Relaxed structures: Si3N4

Biaxial strain was applied to Si3N4 in the (0001) plane. Positive strain is tensile. The atoms and the rest of the lattice relaxed, so that the only stress is the imposed one.

Si3N4 (P31c), -1% biaxial strain in the (0001) plane, relaxed in PBE (VASP):
{"group": "P31c", "cell": {"a": 7.731, "c": 5.692}, "sites": [["N", "2a", 0, 0, 0.0109], ["N", "2b", "1/3", "2/3", 0.3603], ["N", "6c", 0.002, 0.3179, 0.2646], ["N", "6c", 0.0455, 0.6555, 0.0313], ["Si", "6c", 0.0814, 0.5707, 0.3032], ["Si", "6c", 0.085, 0.2538, 0.0118]]}

Si3N4 (P31c), -0.5% biaxial strain in the (0001) plane, relaxed in PBE (VASP):
{"group": "P31c", "cell": {"a": 7.77, "c": 5.676}, "sites": [["N", "2a", 0, 0, 0.0109], ["N", "2b", "1/3", "2/3", 0.3596], ["N", "6c", 0.0032, 0.3184, 0.2651], ["N", "6c", 0.0455, 0.6555, 0.031], ["Si", "6c", 0.0819, 0.5705, 0.3033], ["Si", "6c", 0.0856, 0.2536, 0.0117]]}

Si3N4 (P31c), +0.5% biaxial strain in the (0001) plane, relaxed in PBE (VASP):
{"group": "P31c", "cell": {"a": 7.848, "c": 5.645}, "sites": [["N", "2a", 0, 0, 0.011], ["N", "2b", "1/3", "2/3", 0.3584], ["N", "6c", 0.0054, 0.3192, 0.2661], ["N", "6c", 0.0455, 0.6554, 0.0303], ["Si", "6c", 0.0829, 0.5701, 0.3035], ["Si", "6c", 0.0867, 0.2533, 0.0116]]}

Si3N4 (P31c), +1% biaxial strain in the (0001) plane, relaxed in PBE (VASP):
{"group": "P31c", "cell": {"a": 7.887, "c": 5.63}, "sites": [["N", "2a", 0, 0, 0.0111], ["N", "2b", "1/3", "2/3", 0.3578], ["N", "6c", 0.0065, 0.3197, 0.2666], ["N", "6c", 0.0455, 0.6554, 0.03], ["Si", "6c", 0.0834, 0.5699, 0.3036], ["Si", "6c", 0.0872, 0.2532, 0.0116]]}

Si3N4 (P31c), +1% biaxial strain in the (0001) plane, other dimensions held, relaxed in PBE (VASP):
{"group": "P31c", "cell": {"a": 7.887, "c": 5.66}, "sites": [["N", "2a", 0, 0, 0.0116], ["N", "2b", "1/3", "2/3", 0.3563], ["N", "6c", 0.0065, 0.3194, 0.267], ["N", "6c", 0.0454, 0.6552, 0.0299], ["Si", "6c", 0.0831, 0.57, 0.3031], ["Si", "6c", 0.087, 0.2532, 0.012]]}
